Relaxed structures: RhAs2

Films of RhAs2 with (001) faces were cut to different thicknesses. Each has the bulk's composition, and bare surfaces. The in-plane lattice was held at the bulk's, and all atoms relaxed.

RhAs2 (P21/c), relaxed in PBEsol (GPAW):
{"group": "P2_1/c", "cell": {"a": 6.065, "b": 6.084, "c": 6.163, "beta": 114.42}, "sites": [["As", "4e", 0.1564, 0.6295, 0.3717], ["As", "4e", 0.3384, 0.1301, 0.6838], ["Rh", "4e", 0.2725, 0.0004, 0.2906]]}

The (001) surface of RhAs2 (P21/c), 5.6 Å film, relaxed in PBEsol (GPAW):
12
Lattice="6.0647 0 0 0 6.084 0 0 0 17.1687" pbc="T T F"
As 2.519 3.867 6.89
As 5.551 5.26 6.89
Rh 0.367 3.14 7.433
Rh 3.399 5.987 7.434
As 1.17 0.864 7.493
As 4.203 2.179 7.493
Rh 1.708 0.098 9.735
Rh 4.741 2.944 9.735
As 0.905 3.905 9.676
As 3.938 5.22 9.676
As 5.622 0.824 10.279
As 2.589 2.217 10.279

The (001) surface of RhAs2 (P21/c), 8.4 Å film, relaxed in PBEsol (GPAW):
18
Lattice="6.0647 0 0 0 6.084 0 0 0 19.9696" pbc="T T F"
As 2.555 3.86 6.75
As 5.718 5.286 6.918
Rh 3.5 6.036 7.136
As 4.249 2.219 7.426
Rh 0.441 3.117 7.485
As 1.281 0.81 7.756
As 3.797 5.261 9.378
Rh 4.727 3.03 9.743
As 0.951 3.842 9.663
Rh 1.658 6.072 10.227
As 5.434 0.8 10.307
As 2.588 2.219 10.592
As 5.104 3.852 12.214
Rh 5.944 0.075 12.484
As 2.135 5.261 12.544
Rh 2.885 2.994 12.834
As 0.667 2.244 13.052
As 3.83 0.818 13.22

The (001) surface of RhAs2 (P21/c), 11.2 Å film, relaxed in PBEsol (GPAW):
24
Lattice="6.0647 0 0 0 6.084 0 0 0 22.7706" pbc="T T F"
As 2.583 3.83 6.765
As 5.74 5.263 6.89
Rh 3.515 6.011 7.121
As 4.284 2.184 7.43
Rh 0.467 3.096 7.483
As 1.3 0.788 7.764
As 3.836 5.265 9.372
As 1.001 3.828 9.649
Rh 4.766 3.022 9.742
Rh 1.687 6.075 10.226
As 5.464 0.791 10.314
As 2.604 2.243 10.672
As 5.058 3.842 12.098
Rh 5.974 0.009 12.545
As 2.198 5.293 12.456
Rh 2.896 3.062 13.029
As 0.595 2.256 13.121
As 3.825 0.819 13.398
As 0.297 5.296 15.006
Rh 1.129 2.988 15.287
As 3.377 3.9 15.341
Rh 4.146 0.073 15.649
As 1.922 0.821 15.88
As 5.078 2.254 16.006
